Relaxed structures: CoGe2

Biaxial strain was applied to CoGe2 in the (001) plane. Positive strain is tensile. The atoms and the rest of the lattice relaxed, so that the only stress is the imposed one.

CoGe2 (C2/m), relaxed in r2SCAN:
{"group": "C2/m", "cell": {"a": 8.319, "b": 3.394, "c": 7.016, "beta": 120.23}, "sites": [["Co", "4i", 0.1515, 0, 0.1916], ["Ge", "4i", 0.0958, 0.5, 0.8927], ["Ge", "4i", 0.165, 0, 0.5588]]}

CoGe2 (C2/m), +1% biaxial strain in the (001) plane, relaxed in r2SCAN:
{"group": "C2/m", "cell": {"a": 8.4, "b": 3.43, "c": 6.98, "beta": 120.64}, "sites": [["Co", "4i", 0.1521, 0, 0.1914], ["Ge", "4i", 0.096, 0.5, 0.8939], ["Ge", "4i", 0.1649, 0, 0.558]]}

CoGe2 (C2/m), +1% biaxial strain in the (001) plane, relaxed in PBEsol:
{"group": "C2/m", "cell": {"a": 8.451, "b": 3.374, "c": 6.97, "beta": 120.83}, "sites": [["Co", "4i", 0.1511, 0, 0.1911], ["Ge", "4i", 0.0947, 0.5, 0.8901], ["Ge", "4i", 0.1627, 0, 0.5568]]}

CoGe2 (C2/m), +2% biaxial strain in the (001) plane, relaxed in r2SCAN:
{"group": "C2/m", "cell": {"a": 8.483, "b": 3.464, "c": 6.943, "beta": 121.01}, "sites": [["Co", "4i", 0.1526, 0, 0.1911], ["Ge", "4i", 0.0964, 0.5, 0.8951], ["Ge", "4i", 0.1647, 0, 0.5574]]}

CoGe2 (C2/m), +2% biaxial strain in the (001) plane, relaxed in PBEsol:
{"group": "C2/m", "cell": {"a": 8.535, "b": 3.407, "c": 6.933, "beta": 121.22}, "sites": [["Co", "4i", 0.1517, 0, 0.1907], ["Ge", "4i", 0.0948, 0.5, 0.8911], ["Ge", "4i", 0.1626, 0, 0.5562]]}

CoGe2 (C2/m), +3% biaxial strain in the (001) plane, relaxed in r2SCAN:
{"group": "C2/m", "cell": {"a": 8.566, "b": 3.498, "c": 6.91, "beta": 121.37}, "sites": [["Co", "4i", 0.1532, 0, 0.1907], ["Ge", "4i", 0.0968, 0.5, 0.8965], ["Ge", "4i", 0.1647, 0, 0.5569]]}

CoGe2 (C2/m), +3% biaxial strain in the (001) plane, relaxed in PBEsol:
{"group": "C2/m", "cell": {"a": 8.619, "b": 3.441, "c": 6.897, "beta": 121.59}, "sites": [["Co", "4i", 0.1522, 0, 0.1903], ["Ge", "4i", 0.095, 0.5, 0.892], ["Ge", "4i", 0.1626, 0, 0.5558]]}

CoGe2 (C2/m), +3% biaxial strain in the (001) plane, other dimensions held, relaxed in r2SCAN:
{"group": "C2/m", "cell": {"a": 8.566, "b": 3.498, "c": 7.069, "beta": 120.97}, "sites": [["Co", "4i", 0.1525, 0, 0.1916], ["Ge", "4i", 0.0968, 0.5, 0.8973], ["Ge", "4i", 0.1659, 0, 0.5582]]}

CoGe2 (C2/m), +3% biaxial strain in the (001) plane, other dimensions held, relaxed in PBEsol:
{"group": "C2/m", "cell": {"a": 8.619, "b": 3.441, "c": 7.059, "beta": 121.14}, "sites": [["Co", "4i", 0.1513, 0, 0.1913], ["Ge", "4i", 0.0951, 0.5, 0.8931], ["Ge", "4i", 0.1638, 0, 0.5573]]}
